Relaxed structures: YScN2

Films of YScN2 with (110) faces were cut to different thicknesses. Each has the bulk's composition, and bare surfaces. Indices refer to the conventional cell of the ordered crystal (P4/mmm). On the cubic axes of the simpler crystal in which Sc and Y aren't told apart, (110) is of the type {100}. The in-plane lattice was held at the bulk's, and all atoms relaxed.

The (110) surface of YScN2 (P4/mmm), 16.5 Å film, relaxed in PBE (Quantum ESPRESSO):
28
Lattice="4.7197 0 0 0 4.7344 0 0 0 27.18" pbc="T T F"
Y 0 2.367 6.442
N 0 0 6.503
Sc 2.36 0 6.692
N 2.36 2.367 6.682
N 2.36 0 8.838
N 0 2.367 8.821
Sc 2.36 2.367 8.834
Y 0 0 8.859
N 0 0 11.219
Y 0 2.367 11.212
Sc 2.36 0 11.256
N 2.36 2.367 11.261
Y 0 0 13.59
N 2.36 0 13.59
N 0 2.367 13.59
Sc 2.36 2.367 13.59
Sc 2.36 0 15.924
N 2.36 2.367 15.919
N 0 0 15.961
Y 0 2.367 15.968
Y 0 0 18.321
N 2.36 0 18.342
Sc 2.36 2.367 18.346
N 0 2.367 18.359
Sc 2.36 0 20.488
N 2.36 2.367 20.498
N 0 0 20.677
Y 0 2.367 20.738
